Relaxed structures: Mo

In pure Mo, one Mo atom in 32 was replaced by Cr, Mn or Au. All runs used one cell of 32 atoms, in which the atoms and the lattice relaxed.

Au substituting for Mo in Mo (Im-3m), 1 in 32, relaxed in PBE (VASP):
{"group": "Fm-3m", "cell": {"a": 12.667}, "sites": [["Au", "4a", 0, 0, 0], ["Mo", "4b", 0, 0, 0.5], ["Mo", "8c", 0.25, 0.25, 0.25], ["Mo", "24d", 0, 0.25, 0.25], ["Mo", "24e", 0, 0, 0.2475], ["Mo", "32f", 0.1242, 0.1242, 0.3758], ["Mo", "32f", 0.1284, 0.1284, 0.1284]]}
